Relaxed structures: Rh4GaAl3

In Rh4GaAl3, a fraction x of the Ga atoms was replaced by In. Every composition used one cell of 16 atoms with 2 of these sites, and the atoms and the lattice relaxed.

Rh4GaAl3 (P4/mmm), relaxed in PBEsol (VASP):
{"group": "P4/mmm", "cell": {"a": 4.212, "c": 5.948}, "sites": [["Al", "1b", 0, 0, 0.5], ["Al", "1c", 0.5, 0.5, 0], ["Al", "1d", 0.5, 0.5, 0.5], ["Ga", "1a", 0, 0, 0], ["Rh", "4i", 0, 0.5, 0.2506]]}

Rh8InGaAl6 (I4/mmm), relaxed in PBEsol (VASP):
{"group": "I4/mmm", "cell": {"a": 6.012, "c": 12.027}, "sites": [["Al", "4c", 0, 0.5, 0], ["Al", "4d", 0, 0.5, 0.25], ["Al", "4e", 0, 0, 0.2477], ["Ga", "2b", 0, 0, 0.5], ["In", "2a", 0, 0, 0], ["Rh", "16m", 0.2445, 0.2445, 0.3723]]}

Rh4InAl3 (P4/mmm), relaxed in PBEsol (VASP):
{"group": "P4/mmm", "cell": {"a": 4.234, "c": 6.236}, "sites": [["Al", "1b", 0, 0, 0.5], ["Al", "1c", 0.5, 0.5, 0], ["Al", "1d", 0.5, 0.5, 0.5], ["In", "1a", 0, 0, 0], ["Rh", "4i", 0, 0.5, 0.2628]]}
